Relaxed structures: Cd4S3Se

In Cd4S3Se, every Cd atom was replaced by Zn or Pb. Each began in the structure of Cd4S3Se, and the atoms and the lattice relaxed within its symmetry.

Cd4S3Se (Amm2), relaxed in r2SCAN (our DFT code):
{"group": "Amm2", "cell": {"a": 4.201, "b": 8.406, "c": 11.878}, "sites": [["Cd", "2a", 0, 0, 0.5005], ["Cd", "2a", 0, 0, 0.9934], ["Cd", "4e", 0.5, 0.2432, 0.753], ["S", "2b", 0.5, 0, 0.6244], ["S", "4d", 0, 0.2485, 0.375], ["Se", "2b", 0.5, 0, 0.1258]]}

Cd4S3Se (Amm2), relaxed in PBEsol (our DFT code):
{"group": "Amm2", "cell": {"a": 4.163, "b": 8.33, "c": 11.772}, "sites": [["Cd", "2a", 0, 0, 0.5005], ["Cd", "2a", 0, 0, 0.9932], ["Cd", "4e", 0.5, 0.2429, 0.7531], ["S", "2b", 0.5, 0, 0.6243], ["S", "4d", 0, 0.2484, 0.375], ["Se", "2b", 0.5, 0, 0.1259]]}

Cd4S3Se (Amm2), relaxed in HSE06 (our DFT code):
{"group": "Amm2", "cell": {"a": 4.206, "b": 8.417, "c": 11.901}, "sites": [["Cd", "2a", 0, 0, 0.5005], ["Cd", "2a", 0, 0, 0.9936], ["Cd", "4e", 0.5, 0.2433, 0.7529], ["S", "2b", 0.5, 0, 0.6245], ["S", "4d", 0, 0.2487, 0.375], ["Se", "2b", 0.5, 0, 0.1258]]}

Cd4S3Se (Amm2), relaxed in LDA (CP2K):
{"group": "Amm2", "cell": {"a": 4.144, "b": 8.29, "c": 11.714}, "sites": [["Cd", "2a", 0, 0, 0.5005], ["Cd", "2a", 0, 0, 0.9938], ["Cd", "4e", 0.5, 0.2436, 0.7528], ["S", "2b", 0.5, 0, 0.6244], ["S", "4d", 0, 0.2485, 0.375], ["Se", "2b", 0.5, 0, 0.1258]]}

Zn4S3Se (Amm2), relaxed in r2SCAN (our DFT code):
{"group": "Amm2", "cell": {"a": 3.86, "b": 7.721, "c": 10.914}, "sites": [["S", "2b", 0.5, 0, 0.6247], ["S", "4d", 0, 0.2491, 0.375], ["Se", "2b", 0.5, 0, 0.1255], ["Zn", "2a", 0, 0, 0.5005], ["Zn", "2a", 0, 0, 0.9929], ["Zn", "4e", 0.5, 0.2428, 0.7532]]}

Zn4S3Se (Amm2), relaxed in HSE06 (our DFT code):
{"group": "Amm2", "cell": {"a": 3.885, "b": 7.771, "c": 10.988}, "sites": [["S", "2b", 0.5, 0, 0.6247], ["S", "4d", 0, 0.2491, 0.3749], ["Se", "2b", 0.5, 0, 0.1255], ["Zn", "2a", 0, 0, 0.5006], ["Zn", "2a", 0, 0, 0.9931], ["Zn", "4e", 0.5, 0.2429, 0.7531]]}

Zn4S3Se (Amm2), relaxed in LDA (CP2K):
{"group": "Amm2", "cell": {"a": 3.804, "b": 7.609, "c": 10.755}, "sites": [["S", "2b", 0.5, 0, 0.6245], ["S", "4d", 0, 0.2489, 0.375], ["Se", "2b", 0.5, 0, 0.1257], ["Zn", "2a", 0, 0, 0.5006], ["Zn", "2a", 0, 0, 0.9926], ["Zn", "4e", 0.5, 0.2423, 0.7533]]}
